Computed properties of CsRb3Au4 (R-3m)

The starting structure is a calculated one from the Alexandria database (agm005948235).

How was it computed?
Structure relaxed by HSE06 in a DFT program. Also run on that structure: the hybrid HISS. Relaxed separately: r2SCAN and the machine-learned potential PET-OMat-S.

Computing times, on virtual CPUs of a shared AMD EPYC server
Method | k-points | One run
HSE06 | 5×5×5 | 40 s on 6 CPUs
r2SCAN | 5×5×5 | 47 s on 1 CPU
HISS | 3×3×3 | 31 s on 2 CPUs
PET-OMat-S | n/a | under 1 s on 1 CPU
One run is the wall time to compute the 8-atom cell from scratch, at fixed geometry with those k-points, plus any analysis of its bands, orbitals and charges, which differs between methods. Semilocal runs correct the energies, forces and stresses of HISS for a coarse k-mesh, and a single run's time leaves them out.

HISS is a doubly range-separated hybrid on PBE, with exact exchange only at middle range.

Where are the atoms?
data_CsRb3Au4
_symmetry_space_group_name_H-M 'R-3m'
_symmetry_Int_Tables_number 166
_cell_length_a 6.002
_cell_length_b 6.002
_cell_length_c 29.466
_cell_angle_alpha 90
_cell_angle_beta 90
_cell_angle_gamma 120
loop_
_atom_site_label
_atom_site_fract_x
_atom_site_fract_y
_atom_site_fract_z
Rb1 0 0 0.5
Rb2 0 0 0.2493
Cs1 0 0 0
Au1 0 0 0.1269
Au2 0 0 0.3774

What does the calculation predict?
Property | Method and value
Band gap (eV) | HSE06 gives 0.72, r2SCAN gives 0.74, HISS gives 0.65
Formation energy (eV/atom) | HSE06 gives −0.219, r2SCAN gives −0.318, PET-OMat-S gives −0.300
Volume per atom (Å³) | HSE06 gives 38.30, r2SCAN gives 35.60, PET-OMat-S gives 38.22
Bulk modulus (GPa) | PET-OMat-S gives 12
Harmonic-mean electron mass (m_e) | r2SCAN gives 0.261, HISS gives 0.258
Harmonic-mean hole mass (m_e) | r2SCAN gives 0.19, HISS gives 0.17
Shear modulus (GPa) | PET-OMat-S gives 7
Debye temperature from elasticity (K) | PET-OMat-S gives 102
Highest TO phonon at Γ (cm⁻¹) | PET-OMat-S gives 70

In HSE06 the gap is indirect. PBEsol in a DFT program disagrees on the band gap, giving 0.21 eV.

What is known of its stability?
At 0 K, PBEsol in a DFT program finds no imaginary vibration at the zone centre.